Relaxed structures: AgSnBi

In AgSnBi, every Ag atom was replaced by Cu, In or Au. Each began in the structure of AgSnBi, and the atoms and the lattice relaxed within its symmetry.

AgSnBi (F-43m), relaxed in LDA (ABINIT):
{"group": "F-43m", "cell": {"a": 6.766}, "sites": [["Ag", "4a", 0, 0, 0], ["Bi", "4d", 0.25, 0.25, 0.75], ["Sn", "4c", 0.25, 0.25, 0.25]]}

AgSnBi (F-43m), relaxed in OFR2 (VASP):
{"group": "F-43m", "cell": {"a": 6.834}, "sites": [["Ag", "4a", 0, 0, 0], ["Bi", "4d", 0.25, 0.25, 0.75], ["Sn", "4c", 0.25, 0.25, 0.25]]}

CuSnBi (F-43m), relaxed in LDA (ABINIT):
{"group": "F-43m", "cell": {"a": 6.513}, "sites": [["Bi", "4d", 0.25, 0.25, 0.75], ["Cu", "4a", 0, 0, 0], ["Sn", "4c", 0.25, 0.25, 0.25]]}

CuSnBi (F-43m), relaxed in OFR2 (VASP):
{"group": "F-43m", "cell": {"a": 6.577}, "sites": [["Bi", "4d", 0.25, 0.25, 0.75], ["Cu", "4a", 0, 0, 0], ["Sn", "4c", 0.25, 0.25, 0.25]]}

InSnBi (F-43m), unstable to distortion according to a learned potential, relaxed in LDA (ABINIT):
{"group": "F-43m", "cell": {"a": 7.152}, "sites": [["Bi", "4d", 0.25, 0.25, 0.75], ["In", "4a", 0, 0, 0], ["Sn", "4c", 0.25, 0.25, 0.25]]}

InSnBi (F-43m), unstable to distortion according to a learned potential, relaxed in r2SCAN (VASP):
{"group": "F-43m", "cell": {"a": 7.291}, "sites": [["Bi", "4d", 0.25, 0.25, 0.75], ["In", "4a", 0, 0, 0], ["Sn", "4c", 0.25, 0.25, 0.25]]}

InSnBi (F-43m), unstable to distortion according to a learned potential, relaxed in OFR2 (VASP):
{"group": "F-43m", "cell": {"a": 7.219}, "sites": [["Bi", "4d", 0.25, 0.25, 0.75], ["In", "4a", 0, 0, 0], ["Sn", "4c", 0.25, 0.25, 0.25]]}

AuSnBi (F-43m), relaxed in PBEsol (VASP):
{"group": "F-43m", "cell": {"a": 6.824}, "sites": [["Au", "4a", 0, 0, 0], ["Bi", "4d", 0.25, 0.25, 0.75], ["Sn", "4c", 0.25, 0.25, 0.25]]}

AuSnBi (F-43m), relaxed in LDA (ABINIT):
{"group": "F-43m", "cell": {"a": 6.77}, "sites": [["Au", "4a", 0, 0, 0], ["Bi", "4d", 0.25, 0.25, 0.75], ["Sn", "4c", 0.25, 0.25, 0.25]]}

AuSnBi (F-43m), relaxed in OFR2 (VASP):
{"group": "F-43m", "cell": {"a": 6.824}, "sites": [["Au", "4a", 0, 0, 0], ["Bi", "4d", 0.25, 0.25, 0.75], ["Sn", "4c", 0.25, 0.25, 0.25]]}

InSnBi (F-43m), held on the lattice of AgSnBi, relaxed in PBEsol (VASP):
{"group": "F-43m", "cell": {"a": 6.83}, "sites": [["Bi", "4d", 0.25, 0.25, 0.75], ["In", "4a", 0, 0, 0], ["Sn", "4c", 0.25, 0.25, 0.25]]}

InSnBi (F-43m), held on the lattice of AgSnBi, relaxed in LDA (ABINIT):
{"group": "F-43m", "cell": {"a": 6.766}, "sites": [["Bi", "4d", 0.25, 0.25, 0.75], ["In", "4a", 0, 0, 0], ["Sn", "4c", 0.25, 0.25, 0.25]]}

InSnBi (F-43m), held on the lattice of AgSnBi, relaxed in r2SCAN (VASP):
{"group": "F-43m", "cell": {"a": 6.904}, "sites": [["Bi", "4d", 0.25, 0.25, 0.75], ["In", "4a", 0, 0, 0], ["Sn", "4c", 0.25, 0.25, 0.25]]}

InSnBi (F-43m), held on the lattice of AgSnBi, relaxed in OFR2 (VASP):
{"group": "F-43m", "cell": {"a": 6.834}, "sites": [["Bi", "4d", 0.25, 0.25, 0.75], ["In", "4a", 0, 0, 0], ["Sn", "4c", 0.25, 0.25, 0.25]]}
